Relaxed structures: Hf3Ni4Si2

One point defect at a time was put into Hf3Ni4Si2: Ni vacancy (9-fold site); Hf vacancy. The perfect cell has 27 atoms. Its lattice was held, and the atoms relaxed.

Hf3Ni4Si2 (P31m), relaxed in r2SCAN (VASP):
{"group": "P31m", "cell": {"a": 6.272, "c": 3.778}, "sites": [["Hf", "3c", 0, 0.6063, 0.9999], ["Ni", "1a", 0, 0, 0], ["Ni", "3c", 0, 0.2473, 0.5001], ["Si", "2b", "1/3", "2/3", 0.4999]]}

Hf3Ni4Si2 (P31m), relaxed in PBEsol (VASP):
{"group": "P31m", "cell": {"a": 6.246, "c": 3.763}, "sites": [["Hf", "3c", 0, 0.6061, 0.9999], ["Ni", "1a", 0, 0, 0], ["Ni", "3c", 0, 0.2463, 0.5001], ["Si", "2b", "1/3", "2/3", 0.4999]]}

Hf3Ni4Si2 (started in P31m), relaxed in GAM (VASP):
{"group": "P-62m", "cell": {"a": 6.341, "c": 3.678}, "sites": [["Hf", "3g", 0, 0.4014, 0.5], ["Ni", "1b", 0, 0, 0.5], ["Ni", "3f", 0, 0.7463, 0], ["Si", "2c", "1/3", "2/3", 0]]}

A neutral Ni vacancy (9-fold site) in Hf3Ni4Si2 (P31m), 27-atom cell, relaxed in r2SCAN (VASP):
{"group": "R3m", "cell": {"a": 10.863, "c": 11.334}, "sites": [["Hf", "9b", 0.2017, 0.4034, 0.0033], ["Hf", "9b", 0.202, 0.404, 0.3312], ["Hf", "9b", 0.2167, 0.4335, 0.6654], ["Ni", "3a", 0, 0, 0.3391], ["Ni", "3a", 0, 0, 0.6628], ["Ni", "9b", 0.0817, 0.1635, 0.1716], ["Ni", "9b", 0.083, 0.166, 0.8263], ["Ni", "9b", 0.0843, 0.1685, 0.5019], ["Si", "18c", 0.0019, 0.3383, 0.4998]]}

A neutral Ni vacancy (9-fold site) in Hf3Ni4Si2 (P31m), 27-atom cell, relaxed in PBEsol (VASP):
{"group": "R3m", "cell": {"a": 10.819, "c": 11.288}, "sites": [["Hf", "9b", 0.2016, 0.4032, 0.0036], ["Hf", "9b", 0.2019, 0.4038, 0.3308], ["Hf", "9b", 0.217, 0.434, 0.6655], ["Ni", "3a", 0, 0, 0.3392], ["Ni", "3a", 0, 0, 0.6626], ["Ni", "9b", 0.0813, 0.1626, 0.1717], ["Ni", "9b", 0.0824, 0.1648, 0.8262], ["Ni", "9b", 0.0842, 0.1683, 0.5019], ["Si", "18c", 0.0021, 0.3386, 0.4998]]}

A neutral Ni vacancy (9-fold site) in Hf3Ni4Si2 (P31m), 27-atom cell, relaxed in GAM (VASP):
{"group": "R3m", "cell": {"a": 10.983, "c": 11.033}, "sites": [["Hf", "9b", 0.1991, 0.3983, 0.3314], ["Hf", "9b", 0.2001, 0.4003, 0.0028], ["Hf", "9b", 0.2091, 0.4183, 0.665], ["Ni", "3a", 0, 0, 0.3411], ["Ni", "3a", 0, 0, 0.6619], ["Ni", "9b", 0.0831, 0.1662, 0.1695], ["Ni", "9b", 0.0844, 0.1688, 0.8274], ["Ni", "9b", 0.0874, 0.1748, 0.5035], ["Si", "18c", 0.0008, 0.3375, 0.4997]]}

A neutral Hf vacancy in Hf3Ni4Si2 (P31m), 27-atom cell, relaxed in r2SCAN (VASP):
26
Lattice="-6.2719 0 -3.7779 3.136 5.4317 -3.7779 3.136 -5.4317 -3.7779" pbc="T T T"
Ni -0.013 0.023 -11.287
Ni -0.807 -1.35 -9.46
Ni 1.573 0.023 -9.46
Ni -0.782 1.355 -9.427
Hf 1.212 -2.099 -7.608
Hf -2.553 0.008 -7.603
Ni -0.024 0.041 -7.605
Hf 1.269 2.215 -7.603
Hf -1.886 -3.278 -7.51
Hf 3.782 -0.005 -7.51
Hf -1.904 3.298 -7.489
Ni -0.824 -1.308 -5.756
Ni 1.544 0.06 -5.756
Si -3.285 -1.8 -5.738
Ni -0.757 1.312 -5.657
Si -3.156 1.789 -5.657
Si 3.201 1.945 -5.738
Si 0.029 3.628 -5.657
Si 0.116 -3.531 -5.597
Si 3 -1.866 -5.597
Ni -4.739 0.027 -5.571
Ni 2.346 4.118 -5.571
Ni 0.206 -0.356 -3.788
Hf -2.346 0.014 -3.769
Hf 1.161 2.039 -3.769
Ni -0.733 1.269 -1.935

A neutral Hf vacancy in Hf3Ni4Si2 (P31m), 27-atom cell, relaxed in PBEsol (VASP):
26
Lattice="-6.2463 0 -3.7627 3.1231 5.4094 -3.7627 3.1231 -5.4094 -3.7627" pbc="T T T"
Ni -0.014 0.025 -11.237
Ni -0.807 -1.341 -9.419
Ni 1.565 0.029 -9.419
Ni -0.776 1.344 -9.393
Hf 1.209 -2.094 -7.579
Hf -2.54 0.018 -7.58
Ni -0.023 0.04 -7.574
Hf 1.254 2.208 -7.58
Hf -1.867 -3.265 -7.474
Hf 3.761 -0.015 -7.474
Hf -1.898 3.288 -7.459
Si -3.288 -1.791 -5.732
Ni -0.827 -1.299 -5.739
Ni 1.539 0.067 -5.739
Si 3.195 1.952 -5.732
Si 0.131 -3.506 -5.559
Si 2.971 -1.866 -5.559
Ni -0.749 1.298 -5.634
Si -3.142 1.781 -5.634
Si 0.029 3.611 -5.634
Ni -4.723 0.031 -5.543
Ni 2.335 4.106 -5.543
Ni 0.215 -0.372 -3.773
Hf -2.33 0.013 -3.753
Hf 1.153 2.024 -3.753
Ni -0.724 1.254 -1.925

A neutral Hf vacancy in Hf3Ni4Si2 (P31m), 27-atom cell, relaxed in GAM (VASP):
26
Lattice="-6.3409 0 -3.6777 3.1705 5.4914 -3.6777 3.1705 -5.4914 -3.6777" pbc="T T T"
Ni -0.012 0.021 -10.963
Ni -0.855 -1.42 -9.196
Ni 1.657 0.03 -9.196
Ni -0.826 1.431 -9.193
Hf 1.26 -2.183 -7.411
Hf -2.595 0.045 -7.422
Ni -0.019 0.033 -7.425
Hf 1.258 2.27 -7.422
Hf -1.851 -3.285 -7.302
Hf 3.77 -0.04 -7.302
Hf -1.902 3.295 -7.292
Si -3.324 -1.801 -5.619
Ni -0.866 -1.353 -5.628
Ni 1.604 0.073 -5.628
Si 3.221 1.978 -5.619
Ni -0.774 1.341 -5.493
Si -3.175 1.804 -5.507
Si 0.025 3.651 -5.507
Si 0.142 -3.559 -5.409
Si 3.011 -1.902 -5.409
Ni -4.752 0.039 -5.405
Ni 2.342 4.135 -5.405
Ni 0.225 -0.389 -3.69
Hf -2.466 0.006 -3.66
Hf 1.228 2.139 -3.66
Ni -0.747 1.293 -1.892
